Relaxed structures: In2PAs

In In2PAs, one In atom in 18 (site 3 of 6) was replaced by Si, Sn or Pb. All runs used one cell of 36 atoms, in which the atoms and the lattice relaxed.

In2PAs (P3m1), relaxed in LDA:
{"group": "P3m1", "cell": {"a": 4.189, "c": 20.559}, "sites": [["As", "1b", "1/3", "2/3", 0.2896], ["As", "1c", "2/3", "1/3", 0.4608], ["As", "1c", "2/3", "1/3", 0.9563], ["In", "1a", 0, 0, 0.0009], ["In", "1a", 0, 0, 0.5057], ["In", "1b", "1/3", "2/3", 0.1628], ["In", "1b", "1/3", "2/3", 0.6676], ["In", "1c", "2/3", "1/3", 0.3343], ["In", "1c", "2/3", "1/3", 0.8296], ["P", "1a", 0, 0, 0.1237], ["P", "1a", 0, 0, 0.6283], ["P", "1b", "1/3", "2/3", 0.7906]]}

Si substituting for In (site 3 of 6) in In2PAs (P3m1), 1 in 18, relaxed in LDA:
{"group": "P31m", "cell": {"a": 7.257, "c": 20.366}, "sites": [["As", "1a", 0, 0, 0.4503], ["As", "1a", 0, 0, 0.9575], ["As", "2b", "1/3", "2/3", 0.4616], ["As", "2b", "1/3", "2/3", 0.9569], ["As", "3c", 0, 0.6887, 0.2936], ["In", "1a", 0, 0, 0.829], ["In", "2b", "1/3", "2/3", 0.3354], ["In", "2b", "1/3", "2/3", 0.8289], ["In", "3c", 0, 0.3295, 0.5035], ["In", "3c", 0, 0.3342, 0.0015], ["In", "3c", 0, 0.6653, 0.6659], ["In", "3c", 0, 0.6724, 0.1639], ["P", "3c", 0, 0.3307, 0.6269], ["P", "3c", 0, 0.3373, 0.1262], ["P", "3c", 0, 0.6661, 0.7901], ["Si", "1a", 0, 0, 0.3328]]}

Sn substituting for In (site 3 of 6) in In2PAs (P3m1), 1 in 18, relaxed in LDA:
{"group": "P31m", "cell": {"a": 7.292, "c": 20.509}, "sites": [["As", "1a", 0, 0, 0.0439], ["As", "1a", 0, 0, 0.5384], ["As", "2b", "1/3", "2/3", 0.0436], ["As", "2b", "1/3", "2/3", 0.5378], ["As", "3c", 0, 0.3382, 0.7107], ["In", "1a", 0, 0, 0.1711], ["In", "2b", "1/3", "2/3", 0.171], ["In", "2b", "1/3", "2/3", 0.664], ["In", "3c", 0, 0.333, 0.8392], ["In", "3c", 0, 0.3335, 0.3324], ["In", "3c", 0, 0.6655, 0.4935], ["In", "3c", 0, 0.6669, 0.0001], ["P", "3c", 0, 0.3337, 0.2091], ["P", "3c", 0, 0.6667, 0.8764], ["P", "3c", 0, 0.6671, 0.3708], ["Sn", "1a", 0, 0, 0.667]]}

Pb substituting for In (site 3 of 6) in In2PAs (P3m1), 1 in 18, relaxed in LDA:
{"group": "P31m", "cell": {"a": 7.296, "c": 20.579}, "sites": [["As", "1a", 0, 0, 0.4656], ["As", "1a", 0, 0, 0.9556], ["As", "2b", "1/3", "2/3", 0.4622], ["As", "2b", "1/3", "2/3", 0.9562], ["As", "3c", 0, 0.6516, 0.2876], ["In", "1a", 0, 0, 0.829], ["In", "2b", "1/3", "2/3", 0.3361], ["In", "2b", "1/3", "2/3", 0.8293], ["In", "3c", 0, 0.3327, 0.9994], ["In", "3c", 0, 0.3357, 0.5074], ["In", "3c", 0, 0.6651, 0.1602], ["In", "3c", 0, 0.667, 0.6682], ["P", "3c", 0, 0.3319, 0.1226], ["P", "3c", 0, 0.3338, 0.6298], ["P", "3c", 0, 0.6665, 0.7911], ["Pb", "1a", 0, 0, 0.333]]}
